Relaxed structures: TaRu5

In TaRu5, every Ta atom was replaced by Ti, Nb or Mo. Each began in the structure of TaRu5, and the atoms and the lattice relaxed within its symmetry.

TaRu5 (P-62m), relaxed in AM05 (Quantum ESPRESSO):
{"group": "P-62m", "cell": {"a": 4.728, "c": 4.326}, "sites": [["Ru", "2c", "1/3", "2/3", 0], ["Ru", "3g", 0, 0.3468, 0.5], ["Ta", "1a", 0, 0, 0]]}

TaRu5 (P-62m), relaxed in MS0 (VASP):
{"group": "P-62m", "cell": {"a": 4.735, "c": 4.341}, "sites": [["Ru", "2c", "1/3", "2/3", 0], ["Ru", "3g", 0, 0.3464, 0.5], ["Ta", "1a", 0, 0, 0]]}

TaRu5 (P-62m), relaxed in LAK (VASP):
{"group": "P-62m", "cell": {"a": 4.826, "c": 4.409}, "sites": [["Ru", "2c", "1/3", "2/3", 0], ["Ru", "3g", 0, 0.3467, 0.5], ["Ta", "1a", 0, 0, 0]]}

TaRu5 (P-62m), relaxed in HSE06 (our DFT code):
{"group": "P-62m", "cell": {"a": 4.73, "c": 4.323}, "sites": [["Ru", "2c", "1/3", "2/3", 0], ["Ru", "3g", 0, 0.3482, 0.5], ["Ta", "1a", 0, 0, 0]]}

TiRu5 (P-62m), relaxed in r2SCAN (our DFT code):
{"group": "P-62m", "cell": {"a": 4.713, "c": 4.317}, "sites": [["Ru", "2c", "1/3", "2/3", 0], ["Ru", "3g", 0, 0.3403, 0.5], ["Ti", "1a", 0, 0, 0]]}

TiRu5 (P-62m), relaxed in PBEsol (our DFT code):
{"group": "P-62m", "cell": {"a": 4.687, "c": 4.298}, "sites": [["Ru", "2c", "1/3", "2/3", 0], ["Ru", "3g", 0, 0.3395, 0.5], ["Ti", "1a", 0, 0, 0]]}

TiRu5 (P-62m), relaxed in AM05 (Quantum ESPRESSO):
{"group": "P-62m", "cell": {"a": 4.681, "c": 4.295}, "sites": [["Ru", "2c", "1/3", "2/3", 0], ["Ru", "3g", 0, 0.3396, 0.5], ["Ti", "1a", 0, 0, 0]]}

TiRu5 (P-62m), relaxed in MS0 (VASP):
{"group": "P-62m", "cell": {"a": 4.701, "c": 4.316}, "sites": [["Ru", "2c", "1/3", "2/3", 0], ["Ru", "3g", 0, 0.3423, 0.5], ["Ti", "1a", 0, 0, 0]]}

TiRu5 (P-62m), relaxed in LAK (VASP):
{"group": "P-62m", "cell": {"a": 4.783, "c": 4.375}, "sites": [["Ru", "2c", "1/3", "2/3", 0], ["Ru", "3g", 0, 0.3403, 0.5], ["Ti", "1a", 0, 0, 0]]}

TiRu5 (P-62m), relaxed in HSE06 (our DFT code):
{"group": "P-62m", "cell": {"a": 4.68, "c": 4.299}, "sites": [["Ru", "2c", "1/3", "2/3", 0], ["Ru", "3g", 0, 0.343, 0.5], ["Ti", "1a", 0, 0, 0]]}

NbRu5 (P-62m), relaxed in PBEsol (our DFT code):
{"group": "P-62m", "cell": {"a": 4.736, "c": 4.32}, "sites": [["Nb", "1a", 0, 0, 0], ["Ru", "2c", "1/3", "2/3", 0], ["Ru", "3g", 0, 0.3472, 0.5]]}

NbRu5 (P-62m), relaxed in AM05 (Quantum ESPRESSO):
{"group": "P-62m", "cell": {"a": 4.729, "c": 4.317}, "sites": [["Nb", "1a", 0, 0, 0], ["Ru", "2c", "1/3", "2/3", 0], ["Ru", "3g", 0, 0.3472, 0.5]]}

NbRu5 (P-62m), relaxed in MS0 (VASP):
{"group": "P-62m", "cell": {"a": 4.741, "c": 4.338}, "sites": [["Nb", "1a", 0, 0, 0], ["Ru", "2c", "1/3", "2/3", 0], ["Ru", "3g", 0, 0.3484, 0.5]]}

NbRu5 (P-62m), relaxed in LAK (VASP):
{"group": "P-62m", "cell": {"a": 4.837, "c": 4.41}, "sites": [["Nb", "1a", 0, 0, 0], ["Ru", "2c", "1/3", "2/3", 0], ["Ru", "3g", 0, 0.3503, 0.5]]}

NbRu5 (P-62m), relaxed in HSE06 (our DFT code):
{"group": "P-62m", "cell": {"a": 4.727, "c": 4.316}, "sites": [["Nb", "1a", 0, 0, 0], ["Ru", "2c", "1/3", "2/3", 0], ["Ru", "3g", 0, 0.3481, 0.5]]}

MoRu5 (P-62m), relaxed in r2SCAN (our DFT code):
{"group": "P-62m", "cell": {"a": 4.724, "c": 4.291}, "sites": [["Mo", "1a", 0, 0, 0], ["Ru", "2c", "1/3", "2/3", 0], ["Ru", "3g", 0, 0.3393, 0.5]]}

MoRu5 (P-62m), relaxed in PBEsol (our DFT code):
{"group": "P-62m", "cell": {"a": 4.701, "c": 4.275}, "sites": [["Mo", "1a", 0, 0, 0], ["Ru", "2c", "1/3", "2/3", 0], ["Ru", "3g", 0, 0.339, 0.5]]}

MoRu5 (P-62m), relaxed in AM05 (Quantum ESPRESSO):
{"group": "P-62m", "cell": {"a": 4.695, "c": 4.271}, "sites": [["Mo", "1a", 0, 0, 0], ["Ru", "2c", "1/3", "2/3", 0], ["Ru", "3g", 0, 0.339, 0.5]]}

MoRu5 (P-62m), relaxed in MS0 (VASP):
{"group": "P-62m", "cell": {"a": 4.709, "c": 4.284}, "sites": [["Mo", "1a", 0, 0, 0], ["Ru", "2c", "1/3", "2/3", 0], ["Ru", "3g", 0, 0.3395, 0.5]]}

MoRu5 (P-62m), relaxed in LAK (VASP):
{"group": "P-62m", "cell": {"a": 4.794, "c": 4.346}, "sites": [["Mo", "1a", 0, 0, 0], ["Ru", "2c", "1/3", "2/3", 0], ["Ru", "3g", 0, 0.3391, 0.5]]}

MoRu5 (P-62m), relaxed in HSE06 (our DFT code):
{"group": "P-62m", "cell": {"a": 4.699, "c": 4.248}, "sites": [["Mo", "1a", 0, 0, 0], ["Ru", "2c", "1/3", "2/3", 0], ["Ru", "3g", 0, 0.3385, 0.5]]}
